Relaxed structures: GaAl3N3P

In GaAl3N3P, one Al atom in 12 (site 3 of 6) was replaced by Si or Er. All runs used one cell of 32 atoms, in which the atoms and the lattice relaxed.

GaAl3N3P (started in Cm), relaxed in N12 (VASP):
32
Lattice="-1.442 3.2765 5.4673 1.4417 3.2776 -5.468 -10.941 -1.638 -0.0896" pbc="T T T"
P -0.853 3.275 -4.26
Al -9.599 1.64 -3.644
P -4.045 3.278 -3.071
N -7 1.643 -2.861
Ga -1.884 3.272 -2.307
Al -5.254 1.64 -2.237
N -9.773 1.639 -1.701
N -1.587 1.634 -1.328
N -1.587 4.911 -1.329
Al -7.978 1.642 -1.174
Ga -10.632 0 -0.895
Ga -10.632 3.277 -0.896
N -4.93 1.638 -0.421
N -4.93 4.915 -0.421
N -7.576 0.003 -0.18
N -7.576 3.28 -0.18
Al -3.025 1.636 -0.111
Al -3.025 4.913 -0.111
Al -5.7 0 0.165
Al -5.7 3.277 0.164
N -10.356 0.001 1.079
N -10.356 3.278 1.078
P -2.295 3.275 1.208
Al -8.549 0.005 1.532
Al -8.549 3.282 1.532
Al -11.041 1.639 1.824
P -5.487 3.277 2.396
N -8.442 1.643 2.607
Al -6.696 1.639 3.231
Ga -3.326 3.271 3.16
N -11.214 1.639 3.766
Al -9.42 1.642 4.293

GaAl3N3P (started in Cm), relaxed in HSE06 (VASP):
32
Lattice="-1.4539 3.3044 5.5208 1.4534 3.3042 -5.5209 -11.0383 -1.6514 -0.0928" pbc="T T T"
P -0.859 3.305 -4.286
Al -9.683 1.653 -3.678
P -4.077 3.305 -3.108
N -7.057 1.653 -2.89
Al -5.289 1.652 -2.271
Ga -1.901 3.305 -2.328
N -9.865 1.653 -1.715
N -1.611 1.652 -1.339
N -1.611 4.957 -1.339
Al -8.053 1.653 -1.187
Ga -10.74 0.001 -0.912
Ga -10.74 3.305 -0.912
N -4.966 1.653 -0.439
N -4.967 4.957 -0.439
N -7.643 0.001 -0.183
N -7.643 3.305 -0.183
Al -3.042 1.652 -0.09
Al -3.042 4.957 -0.09
Al -5.751 0 0.167
Al -5.751 3.305 0.167
N -10.451 0 1.079
N -10.451 3.305 1.079
P -2.312 3.305 1.235
Al -8.635 0.001 1.539
Al -8.635 3.305 1.539
Al -11.137 1.653 1.842
P -5.53 3.305 2.413
N -8.511 1.653 2.631
Al -6.743 1.653 3.25
Ga -3.355 3.305 3.193
N -11.319 1.653 3.806
Al -9.507 1.653 4.334

Si substituting for Al (site 3 of 6) in GaAl3N3P (Cm), 1 in 12, relaxed in r2SCAN (our DFT code):
32
Lattice="-1.4464 3.3172 5.5225 1.4466 3.3175 -5.5226 -11.007 -1.659 -0.0991" pbc="T T T"
P -0.83 3.323 -4.229
Al -9.625 1.657 -3.667
P -4.082 3.315 -3.169
N -7.055 1.658 -2.902
Al -5.285 1.671 -2.277
Ga -1.921 3.319 -2.303
N -9.824 1.649 -1.698
N -1.631 1.647 -1.341
N -1.627 4.988 -1.339
Al -8.014 1.681 -1.192
Ga -10.722 -0.005 -0.924
Ga -10.715 3.321 -0.914
N -4.976 1.519 -0.427
N -4.97 5.115 -0.425
N -7.5 -0.001 -0.17
N -7.641 3.319 -0.189
Al -3.024 1.618 -0.062
Al -3.016 5.019 -0.056
Al -5.729 3.319 0.059
Si -5.71 -0.001 0.182
N -10.398 0.002 1.066
N -10.427 3.314 1.078
P -2.333 3.314 1.23
Al -8.608 3.313 1.535
Al -8.591 0.004 1.559
Al -11.111 1.659 1.831
P -5.553 3.319 2.334
N -8.489 1.659 2.623
Al -6.723 1.646 3.248
Ga -3.397 3.316 3.177
N -11.275 1.666 3.806
Al -9.463 1.635 4.318

Si substituting for Al (site 3 of 6) in GaAl3N3P (Cm), 1 in 12, relaxed in PBEsol (our DFT code):
32
Lattice="-1.4379 3.3211 5.5158 1.4379 3.3213 -5.516 -11.0115 -1.6605 -0.1173" pbc="T T T"
P -0.86 3.325 -4.266
Al -9.657 1.66 -3.683
P -4.089 3.321 -3.156
N -7.062 1.655 -2.912
Al -5.285 1.64 -2.302
Ga -1.913 3.322 -2.311
N -9.839 1.652 -1.711
N -1.623 1.658 -1.341
N -1.619 4.984 -1.34
Al -8.022 1.68 -1.202
Ga -10.728 -0.001 -0.928
Ga -10.722 3.322 -0.923
N -4.999 1.526 -0.443
N -4.997 5.117 -0.443
N -7.518 0 -0.173
N -7.629 3.322 -0.203
Al -3.045 1.65 -0.084
Al -3.039 4.993 -0.08
Al -5.714 3.322 0.054
Si -5.729 0 0.174
N -10.406 0 1.056
N -10.432 3.321 1.061
P -2.311 3.318 1.234
Al -8.593 0.001 1.549
Al -8.61 3.321 1.515
Al -11.1 1.661 1.827
P -5.499 3.322 2.317
N -8.498 1.667 2.604
Al -6.721 1.681 3.215
Ga -3.355 3.32 3.193
N -11.277 1.669 3.8
Al -9.46 1.641 4.312

Si substituting for Al (site 3 of 6) in GaAl3N3P (Cm), 1 in 12, relaxed in N12 (VASP):
32
Lattice="-1.4259 3.2875 5.4667 1.4266 3.2877 -5.4667 -10.8756 -1.645 -0.1039" pbc="T T T"
P -0.832 3.289 -4.221
Al -9.517 1.641 -3.628
P -4.036 3.284 -3.145
N -6.976 1.641 -2.876
Al -5.225 1.645 -2.261
Ga -1.89 3.291 -2.285
N -9.704 1.635 -1.683
N -1.605 1.639 -1.329
N -1.596 4.937 -1.324
Al -7.911 1.669 -1.182
Ga -10.586 -0.002 -0.901
Ga -10.571 3.291 -0.893
N -4.935 1.49 -0.427
N -4.93 5.08 -0.425
N -7.425 -0.001 -0.17
N -7.543 3.29 -0.19
Al -3.009 1.618 -0.088
Al -3.002 4.953 -0.084
Al -5.64 3.287 0.037
Si -5.665 -0.003 0.17
N -10.277 0.001 1.068
N -10.299 3.285 1.077
P -2.301 3.282 1.214
Al -8.491 3.287 1.523
Al -8.481 0.004 1.554
Al -10.972 1.644 1.819
P -5.472 3.285 2.293
N -8.395 1.649 2.592
Al -6.646 1.637 3.208
Ga -3.339 3.284 3.162
N -11.135 1.652 3.77
Al -9.341 1.621 4.274

Si substituting for Al (site 3 of 6) in GaAl3N3P (Cm), 1 in 12, relaxed in HSE06 (VASP):
32
Lattice="-1.4413 3.3149 5.5154 1.4411 3.315 -5.5155 -10.9825 -1.657 -0.1031" pbc="T T T"
P -0.833 3.321 -4.234
Al -9.605 1.657 -3.663
P -4.078 3.314 -3.165
N -7.042 1.656 -2.902
Al -5.274 1.663 -2.281
Ga -1.911 3.317 -2.3
N -9.805 1.649 -1.698
N -1.627 1.648 -1.339
N -1.623 4.983 -1.337
Al -7.996 1.679 -1.193
Ga -10.698 -0.004 -0.92
Ga -10.691 3.319 -0.912
N -4.972 1.518 -0.432
N -4.966 5.112 -0.43
N -7.484 -0.001 -0.171
N -7.622 3.317 -0.192
Al -3.025 1.621 -0.068
Al -3.017 5.011 -0.061
Al -5.714 3.317 0.056
Si -5.7 -0.001 0.179
N -10.375 0.002 1.064
N -10.405 3.312 1.075
P -2.325 3.312 1.224
Al -8.589 3.312 1.529
Al -8.568 0.004 1.555
Al -11.08 1.658 1.831
P -5.531 3.317 2.326
N -8.472 1.66 2.615
Al -6.708 1.653 3.237
Ga -3.377 3.314 3.179
N -11.25 1.665 3.802
Al -9.439 1.636 4.312
